Relaxed structures: Mg2GeSiN4

In Mg2GeSiN4, one Si atom in 4 was replaced by Al or Ga. All runs used one cell of 32 atoms, in which the atoms and the lattice relaxed.

Al substituting for Si in Mg2GeSiN4 (Pc), 1 in 4, spin-polarized, relaxed in PBEsol:
32
Lattice="5.0908 5.4415 0.0047 -5.0934 5.4439 -0.0072 -5.0844 -0.0003 6.5598" pbc="T T T"
N -0.658 4.373 0.643
N -0.737 9.874 0.716
Mg -0.05 0.916 0.812
Ge -2.519 4.475 0.813
Mg -0.066 6.355 0.808
Ge 2.53 4.482 0.855
N -3.026 6.282 1.02
N 2.043 6.299 1.023
N -3.016 3.447 2.317
N -3.067 8.881 2.334
Si -2.544 1.75 2.455
Mg -5.132 3.616 2.456
Mg -0.072 3.595 2.474
Si -2.553 7.197 2.457
N -0.803 1.655 2.597
N -0.808 7.148 2.576
N -3.24 1.068 3.903
N -3.243 6.503 3.906
Mg -2.6 4.529 4.079
Ge -5.106 6.382 4.11
Ge -0.016 6.43 4.087
Mg -2.589 9.966 4.074
N -0.506 4.658 4.206
N -5.553 4.562 4.275
N -5.556 1.994 5.61
N -5.602 7.328 5.608
Si -5.079 3.691 5.738
Mg -7.699 7.274 5.748
Mg -2.595 7.283 5.747
Al -5.112 9.132 5.734
N -3.329 3.785 5.875
N -3.254 9.229 5.863

Ga substituting for Si in Mg2GeSiN4 (Pc), 1 in 4, spin-polarized, relaxed in PBEsol:
32
Lattice="5.1165 5.4475 0.0049 -5.0976 5.4297 0.0016 -5.1048 -0.005 6.5783" pbc="T T T"
N -0.652 4.362 0.646
Mg -0.043 0.926 0.825
Ge -2.515 4.473 0.827
Mg -0.05 6.341 0.826
N -0.73 9.882 0.757
Ge 2.532 4.481 0.862
N -3.031 6.274 1.037
N 2.058 6.303 1.028
N -3.026 3.445 2.322
N -3.065 8.875 2.354
Si -2.548 1.75 2.463
Mg -5.131 3.603 2.479
Mg -0.062 3.589 2.478
Si -2.556 7.189 2.473
N -0.805 1.657 2.605
N -0.804 7.143 2.585
N -3.25 1.073 3.912
N -3.244 6.504 3.93
Mg -2.619 4.522 4.094
Ge -5.11 6.365 4.123
Ge 0.002 6.441 4.101
Mg -2.558 9.967 4.081
N -0.531 4.678 4.172
N -5.555 4.545 4.288
N -5.567 1.981 5.63
N -5.637 7.265 5.638
Si -5.088 3.68 5.757
Mg -7.723 7.247 5.776
Mg -2.579 7.27 5.767
Ga -5.113 9.109 5.756
N -3.335 3.781 5.898
N -3.2 9.232 5.867
